Relaxed structures: ZrO2

A uniaxial stress strained ZrO2 along [110]. Positive strain is tensile. The atoms and the rest of the lattice relaxed, so that the only stress is the imposed one.

ZrO2 (P42/nmc), +1.2% uniaxial strain along [110], relaxed in PBEsol (VASP):
{"group": "Ccce", "origin": 2, "cell": {"a": 5.057, "b": 5.133, "c": 5.168}, "sites": [["O", "8h", 0.25, 0, 0.0485], ["Zr", "4b", 0, 0.25, 0.75]]}

ZrO2 (P42/nmc), +1.2% uniaxial strain along [110], relaxed in LDA (CP2K):
{"group": "Ccce", "origin": 2, "cell": {"a": 5.014, "b": 5.089, "c": 5.1}, "sites": [["O", "8h", 0.25, 0, 0.0435], ["Zr", "4b", 0, 0.25, 0.75]]}

ZrO2 (P42/nmc), +2.4% uniaxial strain along [110], relaxed in PBEsol (VASP):
{"group": "Ccce", "origin": 2, "cell": {"a": 5.043, "b": 5.194, "c": 5.161}, "sites": [["O", "8h", 0.25, 0, 0.0498], ["Zr", "4b", 0, 0.25, 0.75]]}

ZrO2 (P42/nmc), +2.4% uniaxial strain along [110], relaxed in LDA (CP2K):
{"group": "Ccce", "origin": 2, "cell": {"a": 5.001, "b": 5.15, "c": 5.094}, "sites": [["O", "8h", 0.25, 0, 0.0449], ["Zr", "4b", 0, 0.25, 0.75]]}

ZrO2 (P42/nmc), +3.6% uniaxial strain along [110], relaxed in PBEsol (VASP):
{"group": "Ccce", "origin": 2, "cell": {"a": 5.028, "b": 5.255, "c": 5.157}, "sites": [["O", "8h", 0.25, 0, 0.0513], ["Zr", "4b", 0, 0.25, 0.75]]}

ZrO2 (P42/nmc), +3.6% uniaxial strain along [110], relaxed in LDA (Quantum ESPRESSO):
{"group": "Ccce", "origin": 2, "cell": {"a": 4.991, "b": 5.215, "c": 5.094}, "sites": [["O", "8h", 0.25, 0, 0.0467], ["Zr", "4b", 0, 0.25, 0.75]]}

ZrO2 (P42/nmc), +3.6% uniaxial strain along [110], other dimensions held, relaxed in PBEsol (VASP):
{"group": "Ccce", "origin": 2, "cell": {"a": 5.073, "b": 5.255, "c": 5.176}, "sites": [["O", "8h", 0.25, 0, 0.0535], ["Zr", "4b", 0, 0.25, 0.75]]}

ZrO2 (P42/nmc), +3.6% uniaxial strain along [110], other dimensions held, relaxed in LDA (CP2K):
{"group": "Ccce", "origin": 2, "cell": {"a": 5.029, "b": 5.21, "c": 5.109}, "sites": [["O", "8h", 0.25, 0, 0.0489], ["Zr", "4b", 0, 0.25, 0.75]]}
